Computed properties of Ti3Sn2Sb2 (C2/m)

The starting structure is that of Ni3Sn4 (C2/m), with half of the Sn replaced by Sb and Ni replaced by Ti in one ordered arrangement.

How was it computed?
Structure relaxed by PBEsol in the program VASP. Relaxed separately: the machine-learned potential SevenNet-l3i5.

Computing times, on virtual CPUs of a shared server
Method | k-points | One run
PBEsol (VASP) | 9×9×7 | 4.2 min on 4 CPUs
SevenNet-l3i5 | n/a | under 1 s on 1 CPU
One run is the wall time to compute the 7-atom cell from scratch, at fixed geometry with those k-points, plus any analysis of its bands, orbitals and charges, which differs between methods.

The density of states is a broadened average over interpolated bands, and can be 20% or more from the value at the Fermi level itself.

Where are the atoms?
Monoclinic, C2/m (No. 12), with a = 13.556 Å, b = 4.212 Å, c = 5.551 Å, β = 105.0°
Ti 2a (0, 0, 0), 4i (0.2060, 0, 0.342)
Sn 4i (0.5691, 0, 0.328)
Sb 4i (0.1713, 0, 0.816)

What does the calculation predict?
Property | Method and value
Formation energy (eV/atom) | PBEsol gives −0.259, SevenNet-l3i5 gives −0.332
Volume per atom (Å³) | PBEsol gives 21.87, SevenNet-l3i5 gives 22.53
Bulk modulus (GPa) | SevenNet-l3i5 gives 65
Density of states at E_F (states/eV per atom) | PBEsol gives 0.85

It has no band gap in PBEsol, and the states at the Fermi level are mainly Ti d.

What is known of its stability?
At 0 K, SevenNet-l3i5 finds no imaginary vibration in a supercell of 56 atoms.